Computed properties of AuLi3Se2 (Cmme)

AuLi3Se2 was modelled from InCu3O2 (Cmme; itself made from Cu2O by substitution) by replacing Cu by Li, then replacing O by Se, then replacing In by Au.

Structure relaxed by PBEsol in the program VASP. Relaxed separately: the machine-learned potential PET-OMat-S.

Computing times, on virtual CPUs of a shared server
Method | k-points | One run
PBEsol (VASP) | 5×5×3 | 2.9 min on 1 CPU
PET-OMat-S | n/a | under 1 s on 1 CPU
One run is the wall time to compute the 12-atom cell from scratch, at fixed geometry with those k-points, plus any analysis of its bands, orbitals and charges, which differs between methods.

An atom moved by 1.8 Å as the cell relaxed, so its bonds may not be those that it was built with. The cell's proportions changed by 38% as it relaxed. A machine-learned potential finds that this structure, once disturbed, distorts and gains at least 90 meV per atom.

Orthorhombic, Cmme (No. 67), with a = 7.660 Å, b = 8.148 Å, c = 9.505 Å
Se 4g (0, 3/4, 0.156), 4g (0, 1/4, 0.351)
Li 8m (0, 0.057, 0.167), 4f (1/4, 1/4, 1/2)
Au 4e (1/4, 1/4, 0)

At 0 K, PET-OMat-S finds it unstable against strain.

Method | Band gap (eV) | Formation energy (eV/atom) | Volume per atom (Å³) | Harmonic-mean electron mass (m_e)
PBEsol | 1.31 | −0.735 | 24.72 | 0.410
PET-OMat-S | n/a | −0.805 | 26.17 | n/a

In PBEsol the gap is nearly direct; the valence edge is mainly Se p; the conduction edge is mainly Au p.